Computed properties of CuSc2InN (P4/mmm)

CuSc2InN was built from MgSc2InN (P4/mmm) by replacing Mg by Cu.

How was it computed?
Structure relaxed by PBEsol in a DFT program. Relaxed separately: the hybrid HSE06.

Computing times, on virtual CPUs of a shared AMD EPYC server
Method | k-points | One run
PBEsol | 9×9×9 | 16 s on 1 CPU
r2SCAN | 9×9×9 | 31 s on 1 CPU
HSE06 | 7×7×7 | 52 s on 2 CPUs
One run is the wall time to compute the 5-atom cell from scratch, at fixed geometry with those k-points, plus any analysis of its bands, orbitals and charges, which differs between methods.

In a related crystal, the Drude plasma energy (mean over directions) still moved with a finer grid through the Fermi surface. The plasma energy is the unscreened one, from the bands' slopes on the Fermi surface, which was sampled on a fine grid of its own, and not on the k-mesh. It is not the plasmon's energy, which is shifted by transitions between bands. Among metals that have been measured, Drude fits to optical data mostly come within 10% of such values for simple and noble metals. They are up to about 40% lower for transition metals and their compounds, and lower still for strongly correlated ones. The mean over directions is a root mean square. The resistivity is only the part that phonons cause in a perfect, ordered crystal, by the Boltzmann equation with harmonic phonons and no thermal expansion. In tests, half of 74 compounds measured 1.1 to 2 times r2SCAN's value, or 1.2 to 2.1 times PBEsol's, in part from their defects. A quarter measured more, carbides often several times as much, and a few about a third less than was computed. The mean over directions is the inverse of the mean conductivity, and is near a polycrystal's value. HSE06 tends to make a metal's bands too wide and its moments too large, so a GGA is often nearer to measurement.

Where are the atoms?
The crystal is tetragonal (P4/mmm). Its primitive cell in extended XYZ format, in Å:
5
Lattice="4.3694 0 0 0 4.3694 0 0 0 4.0923" pbc="T T T"
N 0 0 2.046
Cu 0 0 0
Sc 0 2.185 2.046
Sc 2.185 0 2.046
In 2.185 2.185 0

What does the calculation predict?
Property | Method and value
Formation energy (eV/atom) | PBEsol gives −0.780, HSE06 gives −0.776
Volume per atom (Å³) | PBEsol gives 15.63, HSE06 gives 16.22
Resistivity from phonons at 300 K (mean over directions), in μΩ cm | PBEsol gives 21.9
Drude plasma energy (mean over directions), in eV | PBEsol gives 4.39

It has no band gap in PBEsol. It has none in HSE06 either.

What is known of its stability?
At 0 K, PBEsol finds no imaginary vibration in a supercell of 135 atoms.